Relaxed structures: Sn3S4Se2

In Sn3S4Se2, every Sn atom was replaced by Ge or Zr. Each began in the structure of Sn3S4Se2, and the atoms and the lattice relaxed within its symmetry.

Sn3S4Se2 (C2/m), relaxed in rev-vdW-DF2 (CP2K):
{"group": "C2/m", "cell": {"a": 13.579, "b": 3.811, "c": 8.786, "beta": 102.46}, "sites": [["S", "4i", 0.0304, 0.5, 0.3093], ["S", "4i", 0.1922, 0, 0.6376], ["Se", "4i", 0.1467, 0, 0.0154], ["Sn", "2b", 0, 0.5, 0], ["Sn", "4i", 0.1681, 0, 0.3352]]}

Ge3S4Se2 (C2/m), relaxed in rVV10 (our DFT code):
{"group": "C2/m", "cell": {"a": 13.427, "b": 3.557, "c": 8.493, "beta": 106.21}, "sites": [["Ge", "2b", 0, 0.5, 0], ["Ge", "4i", 0.1688, 0, 0.3373], ["S", "4i", 0.0364, 0.5, 0.3046], ["S", "4i", 0.1962, 0, 0.631], ["Se", "4i", 0.1422, 0, 0.0187]]}

Ge3S4Se2 (C2/m), relaxed in rev-vdW-DF2 (CP2K):
{"group": "C2/m", "cell": {"a": 13.362, "b": 3.535, "c": 8.442, "beta": 106.32}, "sites": [["Ge", "2b", 0, 0.5, 0], ["Ge", "4i", 0.1689, 0, 0.3364], ["S", "4i", 0.0358, 0.5, 0.305], ["S", "4i", 0.1959, 0, 0.6317], ["Se", "4i", 0.1423, 0, 0.0187]]}

Zr3S4Se2 (C2/m), relaxed in r2SCAN+D3(BJ) (our DFT code) (doubtful: two programs disagree under rVV10):
{"group": "C2/m", "cell": {"a": 13.681, "b": 3.708, "c": 8.742, "beta": 104.73}, "sites": [["S", "4i", 0.0329, 0.5, 0.3035], ["S", "4i", 0.1995, 0, 0.6371], ["Se", "4i", 0.1435, 0, 0.0219], ["Zr", "2b", 0, 0.5, 0], ["Zr", "4i", 0.1661, 0, 0.338]]}

Zr3S4Se2 (C2/m), relaxed in rVV10 (our DFT code) (doubtful: two programs disagree under rVV10):
{"group": "C2/m", "cell": {"a": 13.717, "b": 3.741, "c": 8.767, "beta": 104.17}, "sites": [["S", "4i", 0.0316, 0.5, 0.3052], ["S", "4i", 0.199, 0, 0.6391], ["Se", "4i", 0.145, 0, 0.0201], ["Zr", "2b", 0, 0.5, 0], ["Zr", "4i", 0.1655, 0, 0.3391]]}

Zr3S4Se2 (C2/m), relaxed in rev-vdW-DF2 (CP2K):
{"group": "C2/m", "cell": {"a": 13.661, "b": 3.7, "c": 8.709, "beta": 104.68}, "sites": [["S", "4i", 0.031, 0.5, 0.3059], ["S", "4i", 0.1983, 0, 0.6396], ["Se", "4i", 0.1453, 0, 0.0196], ["Zr", "2b", 0, 0.5, 0], ["Zr", "4i", 0.1656, 0, 0.3387]]}

Zr3S4Se2 (C2/m), held on the lattice of Sn3S4Se2, relaxed in r2SCAN+D3(BJ) (our DFT code):
{"group": "C2/m", "cell": {"a": 13.848, "b": 3.717, "c": 8.812, "beta": 105.55}, "sites": [["S", "4i", 0.0346, 0.5, 0.3021], ["S", "4i", 0.2004, 0, 0.6355], ["Se", "4i", 0.1423, 0, 0.0227], ["Zr", "2b", 0, 0.5, 0], ["Zr", "4i", 0.1665, 0, 0.3376]]}

Zr3S4Se2 (C2/m), held on the lattice of Sn3S4Se2, relaxed in rVV10 (our DFT code):
{"group": "C2/m", "cell": {"a": 13.689, "b": 3.809, "c": 8.821, "beta": 103.04}, "sites": [["S", "4i", 0.0326, 0.5, 0.304], ["S", "4i", 0.2001, 0, 0.638], ["Se", "4i", 0.1441, 0, 0.0215], ["Zr", "2b", 0, 0.5, 0], ["Zr", "4i", 0.1653, 0, 0.3398]]}

Zr3S4Se2 (C2/m), held on the lattice of Sn3S4Se2, relaxed in rev-vdW-DF2 (CP2K):
{"group": "C2/m", "cell": {"a": 13.581, "b": 3.812, "c": 8.785, "beta": 102.47}, "sites": [["S", "4i", 0.032, 0.5, 0.3042], ["S", "4i", 0.2003, 0, 0.6384], ["Se", "4i", 0.1441, 0, 0.0221], ["Zr", "2b", 0, 0.5, 0], ["Zr", "4i", 0.1649, 0, 0.3403]]}
